Cu2Si2S3O3 (Pmm2)

Cu2Si2S3O3 was built from CuSiO3 (Pmma) by replacing 50% of the O by S in an ordered pattern.

rVV10: plane-wave DFT (our DFT code), gave the structure
r2SCAN+SOC: meta-GGA DFT (VASP), at the rVV10 geometry
r2SCAN+D3(BJ): meta-GGA DFT (our DFT code), relaxed for itself

Computing times, on virtual CPUs of a shared AMD EPYC server
Method | k-points | One run
rVV10 (our DFT code) | 3×10×6 | 1.9 min on 1 CPU
r2SCAN+D3(BJ) (our DFT code) | 3×10×6 | 1.9 min on 1 CPU
r2SCAN+SOC (VASP) | 3×10×6 | not given
TM (VASP) | 3×10×6 | not given
HSE06+D3(BJ) (our DFT code) | 3×10×6 | 1.9 min on 6 CPUs
PBEsol+DMFT (w2dynamics) | 12×8×4 | not given
One run is the wall time to compute the 10-atom cell from scratch, at fixed geometry with those k-points, plus any analysis of its bands, orbitals and charges, which differs between methods. DMFT's k-points and times are for primitive cells, which can have fewer atoms, and one run covers its bands and all the iterations of its loop.

A machine-learned potential finds that this structure, once disturbed, distorts and gains at least 62 meV per atom. The formation energy's elemental references include the S8 molecule. The density of states is a broadened average over interpolated bands, and can be 20% or more from the value at the Fermi level itself. The spins were started parallel, and another order may lie lower. The geometry comes from the rVV10 functional, which tends to make lattice constants too large, by up to about 3%.

Property | rVV10 | r2SCAN+SOC | r2SCAN+D3(BJ)
Formation energy (eV/atom) | −1.101 | n/a | −1.156
Spin moment per atom (μB) | 0.02 | 0.08 | 0.08
Volume per atom (Å³) | 16.60 | n/a | 15.83
Density of states within 0.4 eV of E_F (states/eV per atom) | 0.35 | 0.25 | 0.24

It has no band gap in rVV10, and the states at the Fermi level are mainly Cu d and S p. Dynamical mean-field theory (PBEsol+DMFT in w2dynamics; U = 9.4 eV and J = 0.98 eV on Cu d; a static U of 8 eV on O p and 3 eV on S p) describes the paramagnet at 600 K. Such results depend on U and J, and some true Mott insulators stay metals. The paramagnet is a Fermi liquid. It has a mass enhancement of 1.0 and no large unscreened d moment.

At 0 K, rVV10 finds it unstable against strain.

data_Cu2Si2S3O3
_symmetry_space_group_name_H-M 'Pmm2'
_symmetry_Int_Tables_number 25
_cell_length_a 3.175
_cell_length_b 10.526
_cell_length_c 4.969
_cell_angle_alpha 90
_cell_angle_beta 90
_cell_angle_gamma 90
loop_
_atom_site_label
_atom_site_fract_x
_atom_site_fract_y
_atom_site_fract_z
S1 0 0 0.3491
O1 0 0.5 0.5563
O2 0.5 0.1313 0.8128
S2 0.5 0.3196 0.2181
Si1 0.5 0 0.6361
Si2 0.5 0.5 0.4179
Cu1 0 0.215 0.9895